Tetragonal PbSnHgS3 from first principles

The starting structure is that of PbS (Fm-3m), with 1/3 of the Pb replaced by Hg and 1/3 of the Pb replaced by Sn in one ordered arrangement.

PBEsol: plane-wave DFT (VASP), gave the structure
PET-OMAD-S: machine-learned potential, relaxed for itself

Computing times, on virtual CPUs of a shared server
Method | k-points | One run
PBEsol (VASP) | 9×9×9 | 3.2 min on 2 CPUs
PET-OMAD-S | n/a | under 1 s on 1 CPU
One run is the wall time to compute the 6-atom cell from scratch, at fixed geometry with those k-points, plus any analysis of its bands, orbitals and charges, which differs between methods.

A machine-learned potential finds that this structure, once disturbed, distorts and gains at least 43 meV per atom. The density of states is a broadened average over interpolated bands, and can be 20% or more from the value at the Fermi level itself. The formation energy's elemental references include the S8 molecule.

The crystal is tetragonal (I4mm). Its primitive cell in extended XYZ format, in Å:
6
Lattice="0 -4.0843 0 -4.0843 0 0 2.0422 -2.0422 -8.4386" pbc="T T T"
S 0 -4.084 -2.645
S -2.042 -2.042 -5.771
S 0 -4.084 -8.363
Sn 0 -4.084 -5.743
Hg 0 -4.084 -0.024
Pb -2.042 -2.042 -2.77

At 0 K, PET-OMAD-S finds it unstable, with imaginary vibration at the zone centre (down to 41i cm⁻¹).

Formation energy (eV/atom): PBEsol gives −0.340, PET-OMAD-S gives −0.355
Volume per atom (Å³): PBEsol gives 23.46, PET-OMAD-S gives 23.35
Density of states at E_F (states/eV per atom): PBEsol gives 0.14

It has no band gap in PBEsol.